SrCa2Ag (P4mm)

SrCa2Ag was derived from SrCa2Au (P4mm) by replacing Au by Ag.

Method
We optimised the atoms and lattice with plane-wave r2SCAN in our DFT code, keeping the symmetry. For comparison we relaxed it with PBEsol (our DFT code).

Computing times, on virtual CPUs of a shared AMD EPYC server
Method | k-points | One run
r2SCAN (our DFT code) | 10×10×4 | 66 s on 1 CPU
PBEsol (our DFT code) | 10×10×4 | 36 s on 1 CPU
r2SCAN+SOC (our DFT code) | 10×10×4 | 2 min on 1 CPU
TM (VASP) | 10×10×4 | not given
HSE06 (our DFT code) | 8×8×3 | 64 s on 2 CPUs
HSEsol (our DFT code) | 8×8×3 | 73 s on 2 CPUs
One run is the wall time to compute the 4-atom cell from scratch, at fixed geometry with those k-points, plus any analysis of its bands, orbitals and charges, which differs between methods.

The plasma energy is the unscreened one, from the bands' slopes on the Fermi surface, which was sampled on a fine grid of its own, and not on the k-mesh. It is not the plasmon's energy, which is shifted by transitions between bands. Among metals that have been measured, Drude fits to optical data mostly come within 10% of such values for simple and noble metals. They are up to about 40% lower for transition metals and their compounds, and lower still for strongly correlated ones. The mean over directions is a root mean square. The resistivity is only the part that phonons cause in a perfect, ordered crystal, by the Boltzmann equation with harmonic phonons and no thermal expansion. In tests, half of 74 compounds measured 1.1 to 2 times r2SCAN's value, or 1.2 to 2.1 times PBEsol's, in part from their defects. A quarter measured more, carbides often several times as much, and a few about a third less than was computed. The mean over directions is the inverse of the mean conductivity, and is near a polycrystal's value.

Structure
data_SrCa2Ag
_symmetry_space_group_name_H-M 'P4mm'
_symmetry_Int_Tables_number 99
_cell_length_a 3.856
_cell_length_b 3.856
_cell_length_c 9.789
_cell_angle_alpha 90
_cell_angle_beta 90
_cell_angle_gamma 90
loop_
_atom_site_label
_atom_site_fract_x
_atom_site_fract_y
_atom_site_fract_z
Ca1 0 0 0.3728
Ca2 0.5 0.5 0.6696
Sr1 0 0 0.9965
Ag1 0.5 0.5 0.2025

Stability
At 0 K, r2SCAN finds no imaginary vibration in a supercell of 128 atoms.

Properties
Property | r2SCAN | PBEsol
Formation energy (eV/atom) | −0.126 | −0.129
Volume per atom (Å³) | 36.39 | 34.47
Resistivity from phonons at 300 K (mean over directions), in μΩ cm | 19.9 | 18.6
Drude plasma energy (mean over directions), in eV | 3.70 | 3.46

It has no band gap in r2SCAN. It has none in HSE06 or HSEsol either.